Cubic RhSi2 from first principles

RhSi2 was built from NiSi2 (Fm-3m) by replacing Ni by Rh.

How was it computed?
The geometry is from r2SCAN (our DFT code, 500 eV cutoff) under symmetry constraints. Values from the hybrid HSE06 (our DFT code) follow a separate relaxation.

Computing times, on virtual CPUs of a shared AMD EPYC server
Method | k-points | One run
r2SCAN (our DFT code) | 13×13×13 | 13 s on 1 CPU
revTPSS (VASP) | 13×13×13 | not given
HSE06 (our DFT code) | 11×11×11 | 19 s on 4 CPUs
HISS (our DFT code) | 11×11×11 | 22 s on 4 CPUs
RPA@r2SCAN (VASP) | n/a | not given
One run is the wall time to compute the 3-atom cell from scratch, at fixed geometry with those k-points, plus any analysis of its bands, orbitals and charges, which differs between methods. The RPA's time for a cell covers about twenty starts of its program, on the primitive cell and several k-meshes, which count as one run.

The plasma energy is the unscreened one, from the bands' slopes on the Fermi surface, which was sampled on a fine grid of its own, and not on the k-mesh. It is not the plasmon's energy, which is shifted by transitions between bands. Among metals that have been measured, Drude fits to optical data mostly come within 10% of such values for simple and noble metals. They are up to about 40% lower for transition metals and their compounds, and lower still for strongly correlated ones. The resistivity is only the part that phonons cause in a perfect, ordered crystal, by the Boltzmann equation with harmonic phonons and no thermal expansion. ABINIT's is scaled to our DFT code's PBEsol plasma energy. In tests, half of 74 compounds measured 1.1 to 2 times r2SCAN's value, or 1.2 to 2.1 times PBEsol's, in part from their defects. A quarter measured more, carbides often several times as much, and a few about a third less than was computed. HSE06 tends to make a metal's bands too wide and its moments too large, so a GGA is often nearer to measurement.

What does the calculation predict?
Method | Formation energy (eV/atom) | Volume per atom (Å³) | Resistivity from phonons at 300 K (mean over directions), in μΩ cm | Drude plasma energy (mean over directions), in eV
r2SCAN | −0.495 | 14.97 | 21.2 | 6.76
HSE06 | −0.614 | 14.80 | n/a | n/a

It has no band gap in r2SCAN, and the states at the Fermi level are mainly Si p and Rh d. It has none in HSE06 or HISS either. In ABINIT, PBEsol gives a resistivity from phonons at 300 K (mean over directions) of 17.0 μΩ cm (while in our DFT code it gives 18.9 μΩ cm). VdW-DF2 in the program VASP disagrees on the formation energy, giving −0.180 eV/atom.

What is known of its stability?
At 0 K, r2SCAN finds no imaginary vibration in a supercell of 192 atoms. The RPA's numerical error is about 5 meV per atom in a crystal with a clear gap and 15 in one without, or at times three times that, so it doesn't resolve smaller differences. In RPA@r2SCAN (VASP), at the r2SCAN geometry, this crystal's formation energy from the elements is −0.402 eV/atom.

Where are the atoms?
data_RhSi2
_symmetry_space_group_name_H-M 'Fm-3m'
_symmetry_Int_Tables_number 225
_cell_length_a 5.643
_cell_length_b 5.643
_cell_length_c 5.643
_cell_angle_alpha 90
_cell_angle_beta 90
_cell_angle_gamma 90
loop_
_atom_site_label
_atom_site_fract_x
_atom_site_fract_y
_atom_site_fract_z
Si1 0.25 0.25 0.25
Rh1 0 0 0